Cubic Y2CoTiO6 from first principles

This crystal was built from La2CoTiO6 (Fm-3m) by replacing La by Y.

The DFT code relaxed the cell in PBEsol, with the DFT code's soft PAW datasets, plane waves to 420 eV, Gaussian smearing of 0.1 eV. A copy was also relaxed with the machine-learned potential PET-OMat-S.

Computing times, on virtual CPUs of a shared Intel Xeon (Granite Rapids) server
Method | k-points | One run
PBEsol | 7×7×7 | 61 s on 1 CPU
r2SCAN | 7×7×7 | 54 s on 1 CPU
HSE06 | 4×4×4 | 2.6 min on 2 CPUs
PET-OMat-S | n/a | under 1 s on 1 CPU
One run is the wall time to compute the 10-atom cell from scratch, at fixed geometry with those k-points, plus any analysis of its bands, orbitals and charges, which differs between methods.

A machine-learned potential finds that this structure, once disturbed, distorts and gains at least 336 meV per atom. The density of states is a broadened average over interpolated bands, and can be 20% or more from the value at the Fermi level itself. PBEsol often misses the gap of magnetic compounds like this one. Bulk Y2CoTiO6 was computed with parallel spins. At its relaxed geometry under PBEsol, the lower of two antiparallel starts ends within 15 meV per magnetic atom, so the true order is left open. A review of the runs doubts the spin moment per atom from HSE06, as the run may have ended in a false, metastable or unconverged electronic or spin state.

Formation energy (eV/atom): PBEsol gives −2.676
Spin moment per atom (μB): PBEsol gives 0.08
Volume per atom (Å³): PBEsol gives 10.68, PET-OMat-S gives 11.46
Density of states at E_F (states/eV per atom): PBEsol gives 0.25

It has no band gap in PBEsol.

At 0 K, PET-OMat-S finds it unstable, with imaginary vibration at the zone centre (down to 317i cm⁻¹).

The crystal is cubic (Fm-3m). Its primitive cell in fractional coordinates:
a, b, c = 5.325, 5.325, 5.325 Å; α, β, γ = 60°, 60°, 60°
O 0.2517 0.7483 0.2517
O 0.2517 0.7483 0.7483
O 0.7483 0.2517 0.7483
O 0.7483 0.2517 0.2517
O 0.7483 0.7483 0.2517
O 0.2517 0.2517 0.7483
Ti 0 0 0
Co 0.5 0.5 0.5
Y 0.75 0.75 0.75
Y 0.25 0.25 0.25